Computed properties of Bi2Sb2SeTe5 (Pm)

The starting structure is that of Bi2Te3 (R-3m), with 1/6 of the Te replaced by Se and 1/2 of the Bi replaced by Sb in one ordered arrangement.

VASP relaxed the cell in PBE+D3(BJ), with PBE PAW potentials (Se, Sb, Te, Bi_d), a 450 eV cutoff, Gaussian smearing of 0.02 eV. That geometry also served for the hybrid HSE06@PBE (GPAW). A copy was also relaxed with the machine-learned potential PET-OMat-S+D3(BJ).

Computing times, on virtual CPUs of a shared server
Method | k-points | One run
PBE+D3(BJ) (VASP) | 4×6×3 | not given
HSE06@PBE (GPAW) | 2×3×2 | 71 s on 4 CPUs
PET-OMat-S+D3(BJ) | n/a | under 1 s on 1 CPU
One run is the wall time to compute the 10-atom cell from scratch, at fixed geometry with those k-points, plus any analysis of its bands, orbitals and charges, which differs between methods.

Spin-orbit coupling is left out of the properties listed below, though the crystal holds Bi and Te.

Monoclinic, Pm (No. 6), with a = 7.438 Å, b = 4.294 Å, c = 10.232 Å, β = 103.7°
Se 1a (0.773, 0, 0.3556)
Sb 1a (0.413, 0, 0.2096), 1b (0.097, 1/2, 0.7967)
Te 1a (0.007, 0, 0.0053), 1a (0.201, 0, 0.6265), 1b (0.298, 1/2, 0.3772), 1b (0.494, 1/2, 0.0031), 1b (0.720, 1/2, 0.6232)
Bi 1a (0.606, 0, 0.8024), 1b (0.892, 1/2, 0.2003)

At 0 K, PET-OMat-S+D3(BJ) finds no imaginary vibration in a supercell of 80 atoms.

Band gap (eV): PBE+D3(BJ) gives 0.20, HSE06@PBE gives 0.45
Formation energy (eV/atom): PBE+D3(BJ) gives −0.198, PET-OMat-S+D3(BJ) gives −0.199
Volume per atom (Å³): PBE+D3(BJ) gives 31.76, PET-OMat-S+D3(BJ) gives 31.95
Bulk modulus (GPa): PET-OMat-S+D3(BJ) gives 37

The PBE+D3(BJ) gap is so narrow that the bands may be crossed or inverted.